Relaxed structures: V4Ni

Biaxial strain was applied to V4Ni in the (001) plane. Positive strain is tensile. Indices refer to the conventional cell of the ordered crystal (C2/m). On the cubic axes of the simpler crystal in which V and Ni aren't told apart, (001) is of the type {433}. The atoms and the rest of the lattice relaxed, so that the only stress is the imposed one.

V4Ni (C2/m), -3% biaxial strain in the (001) plane, relaxed in r2SCAN:
{"group": "C2/m", "cell": {"a": 11.633, "b": 4.153, "c": 2.581, "beta": 96.43}, "sites": [["Ni", "2a", 0, 0, 0], ["V", "4i", 0.0982, 0.5, 0.4181], ["V", "4i", 0.2048, 0, 0.8065]]}

V4Ni (C2/m), -3% biaxial strain in the (001) plane, relaxed in PBEsol:
{"group": "C2/m", "cell": {"a": 11.598, "b": 4.105, "c": 2.562, "beta": 96.43}, "sites": [["Ni", "2a", 0, 0, 0], ["V", "4i", 0.0983, 0.5, 0.4213], ["V", "4i", 0.2047, 0, 0.8082]]}

V4Ni (C2/m), -3% biaxial strain in the (001) plane, relaxed in r2SCAN+rVV10:
{"group": "C2/m", "cell": {"a": 11.607, "b": 4.14, "c": 2.573, "beta": 96.45}, "sites": [["Ni", "2a", 0, 0, 0], ["V", "4i", 0.0982, 0.5, 0.4183], ["V", "4i", 0.2046, 0, 0.8064]]}

V4Ni (C2/m), -3% biaxial strain in the (001) plane, relaxed in HSE06:
{"group": "C2/m", "cell": {"a": 11.534, "b": 4.196, "c": 2.534, "beta": 95.95}, "sites": [["Ni", "2a", 0, 0, 0], ["V", "4i", 0.0982, 0.5, 0.4148], ["V", "4i", 0.206, 0, 0.805]]}

V4Ni (C2/m), -1.5% biaxial strain in the (001) plane, relaxed in r2SCAN:
{"group": "C2/m", "cell": {"a": 11.813, "b": 4.218, "c": 2.508, "beta": 96.59}, "sites": [["Ni", "2a", 0, 0, 0], ["V", "4i", 0.098, 0.5, 0.4209], ["V", "4i", 0.2038, 0, 0.807]]}

V4Ni (C2/m), -1.5% biaxial strain in the (001) plane, relaxed in PBEsol:
{"group": "C2/m", "cell": {"a": 11.777, "b": 4.168, "c": 2.496, "beta": 96.65}, "sites": [["Ni", "2a", 0, 0, 0], ["V", "4i", 0.0981, 0.5, 0.4233], ["V", "4i", 0.2037, 0, 0.8084]]}

V4Ni (C2/m), -1.5% biaxial strain in the (001) plane, relaxed in r2SCAN+rVV10:
{"group": "C2/m", "cell": {"a": 11.787, "b": 4.204, "c": 2.501, "beta": 96.62}, "sites": [["Ni", "2a", 0, 0, 0], ["V", "4i", 0.0979, 0.5, 0.4212], ["V", "4i", 0.2037, 0, 0.8069]]}

V4Ni (C2/m), -1.5% biaxial strain in the (001) plane, relaxed in HSE06:
{"group": "C2/m", "cell": {"a": 11.712, "b": 4.26, "c": 2.467, "beta": 96.13}, "sites": [["Ni", "2a", 0, 0, 0], ["V", "4i", 0.0979, 0.5, 0.4168], ["V", "4i", 0.2049, 0, 0.8061]]}

V4Ni (C2/m), +1.5% biaxial strain in the (001) plane, relaxed in r2SCAN:
{"group": "C2/m", "cell": {"a": 12.173, "b": 4.346, "c": 2.431, "beta": 97.16}, "sites": [["Ni", "2a", 0, 0, 0], ["V", "4i", 0.0983, 0.5, 0.4217], ["V", "4i", 0.2028, 0, 0.8065]]}

V4Ni (C2/m), +1.5% biaxial strain in the (001) plane, relaxed in PBEsol:
{"group": "C2/m", "cell": {"a": 12.136, "b": 4.295, "c": 2.418, "beta": 97.27}, "sites": [["Ni", "2a", 0, 0, 0], ["V", "4i", 0.0984, 0.5, 0.423], ["V", "4i", 0.2026, 0, 0.8077]]}

V4Ni (C2/m), +1.5% biaxial strain in the (001) plane, relaxed in r2SCAN+rVV10:
{"group": "C2/m", "cell": {"a": 12.146, "b": 4.332, "c": 2.425, "beta": 97.18}, "sites": [["Ni", "2a", 0, 0, 0], ["V", "4i", 0.0982, 0.5, 0.4219], ["V", "4i", 0.2027, 0, 0.8063]]}

V4Ni (C2/m), +1.5% biaxial strain in the (001) plane, relaxed in HSE06:
{"group": "C2/m", "cell": {"a": 12.069, "b": 4.39, "c": 2.401, "beta": 96.73}, "sites": [["Ni", "2a", 0, 0, 0], ["V", "4i", 0.098, 0.5, 0.4184], ["V", "4i", 0.2042, 0, 0.8048]]}

V4Ni (C2/m), +3% biaxial strain in the (001) plane, relaxed in r2SCAN:
{"group": "C2/m", "cell": {"a": 12.353, "b": 4.41, "c": 2.404, "beta": 97.62}, "sites": [["Ni", "2a", 0, 0, 0], ["V", "4i", 0.0985, 0.5, 0.4187], ["V", "4i", 0.2024, 0, 0.8061]]}

V4Ni (C2/m), +3% biaxial strain in the (001) plane, relaxed in PBEsol:
{"group": "C2/m", "cell": {"a": 12.315, "b": 4.358, "c": 2.392, "beta": 97.73}, "sites": [["Ni", "2a", 0, 0, 0], ["V", "4i", 0.0985, 0.5, 0.4196], ["V", "4i", 0.2021, 0, 0.8072]]}

V4Ni (C2/m), +3% biaxial strain in the (001) plane, relaxed in r2SCAN+rVV10:
{"group": "C2/m", "cell": {"a": 12.326, "b": 4.396, "c": 2.398, "beta": 97.64}, "sites": [["Ni", "2a", 0, 0, 0], ["V", "4i", 0.0984, 0.5, 0.419], ["V", "4i", 0.2023, 0, 0.806]]}

V4Ni (C2/m), +3% biaxial strain in the (001) plane, relaxed in HSE06:
{"group": "C2/m", "cell": {"a": 12.247, "b": 4.455, "c": 2.377, "beta": 97.2}, "sites": [["Ni", "2a", 0, 0, 0], ["V", "4i", 0.0983, 0.5, 0.4175], ["V", "4i", 0.2039, 0, 0.8045]]}

V4Ni (C2/m), +3% biaxial strain in the (001) plane, other dimensions held, relaxed in r2SCAN:
{"group": "C2/m", "cell": {"a": 12.353, "b": 4.41, "c": 2.465, "beta": 97.05}, "sites": [["Ni", "2a", 0, 0, 0], ["V", "4i", 0.0985, 0.5, 0.4201], ["V", "4i", 0.2033, 0, 0.8073]]}

V4Ni (C2/m), +3% biaxial strain in the (001) plane, other dimensions held, relaxed in PBEsol:
{"group": "C2/m", "cell": {"a": 12.315, "b": 4.358, "c": 2.453, "beta": 97.14}, "sites": [["Ni", "2a", 0, 0, 0], ["V", "4i", 0.0986, 0.5, 0.4218], ["V", "4i", 0.2031, 0, 0.8085]]}

V4Ni (C2/m), +3% biaxial strain in the (001) plane, other dimensions held, relaxed in r2SCAN+rVV10:
{"group": "C2/m", "cell": {"a": 12.325, "b": 4.396, "c": 2.459, "beta": 97.07}, "sites": [["Ni", "2a", 0, 0, 0], ["V", "4i", 0.0984, 0.5, 0.4204], ["V", "4i", 0.2031, 0, 0.8071]]}

V4Ni (C2/m), +3% biaxial strain in the (001) plane, other dimensions held, relaxed in HSE06:
{"group": "C2/m", "cell": {"a": 12.248, "b": 4.455, "c": 2.434, "beta": 96.56}, "sites": [["Ni", "2a", 0, 0, 0], ["V", "4i", 0.0981, 0.5, 0.4174], ["V", "4i", 0.2048, 0, 0.8056]]}
